Crystal record: ScAl6GaP8 (P3m1)

This crystal was derived from ScIn6GaN8 (P3m1; itself made from InN by substitution) by replacing In by Al, then replacing N by P.

r2SCAN: meta-GGA DFT (VASP), gave the structure
HSE06: hybrid DFT (VASP), relaxed for itself
PBEsol: plane-wave DFT (VASP), relaxed for itself

Computing times, on virtual CPUs of a shared Intel Xeon server
Method | k-points | One run
r2SCAN (VASP) | 8×8×1 | 4.2 min on 2 CPUs
PBEsol (VASP) | 8×8×1 | 2.5 min on 1 CPU
mTASK (VASP) | 8×8×1 | 28 min on 1 CPU
DD-r2SCANH (VASP) | 5×5×1 | 4.4 min on 16 CPUs
HSE06 (VASP) | 4×4×1 | 4.6 min on 16 CPUs
One run is the wall time to compute the 16-atom cell from scratch, at fixed geometry with those k-points, plus any analysis of its bands, orbitals and charges, which differs between methods. One run of DD-r2SCANH (VASP) leaves out the run for its permittivity. Semilocal runs correct the energies, forces and stresses of HSE06 (VASP) for a coarse k-mesh, and a single run's time leaves them out.

The formation energy's elemental references include orthorhombic P. The HSE06 k-mesh is coarse, which can put its gap about 0.05 eV off.

Band gap (eV): r2SCAN gives 1.39, HSE06 gives 1.88, PBEsol gives 1.11
Formation energy (eV/atom): r2SCAN gives −0.744, HSE06 gives −0.727, PBEsol gives −0.573
Volume per atom (Å³): r2SCAN gives 21.11, HSE06 gives 21.11, PBEsol gives 21.00
Harmonic-mean electron mass (m_e): r2SCAN gives 2.384, HSE06 gives 2.395, PBEsol gives 2.592

In r2SCAN the gap is indirect; the valence edge is mainly P p; the conduction edge is mainly Sc d.

At 0 K, r2SCAN finds almost no stiffness against one strain.

data_ScAl6GaP8
_symmetry_space_group_name_H-M 'P3m1'
_symmetry_Int_Tables_number 156
_cell_length_a 3.886
_cell_length_b 3.886
_cell_length_c 25.834
_cell_angle_alpha 90
_cell_angle_beta 90
_cell_angle_gamma 120
loop_
_atom_site_label
_atom_site_fract_x
_atom_site_fract_y
_atom_site_fract_z
P1 0.3333 0.6667 0.2129
P2 0 0 0.0904
P3 0.3333 0.6667 0.4777
P4 0 0 0.3344
P5 0.3333 0.6667 0.723
P6 0 0 0.6008
P7 0.3333 0.6667 0.9679
P8 0 0 0.8456
Sc1 0.3333 0.6667 0.3768
Ga1 0 0 0.7536
Al1 0.3333 0.6667 0.1207
Al2 0 0 0.9982
Al3 0 0 0.2431
Al4 0.3333 0.6667 0.6308
Al5 0 0 0.5086
Al6 0.3333 0.6667 0.8757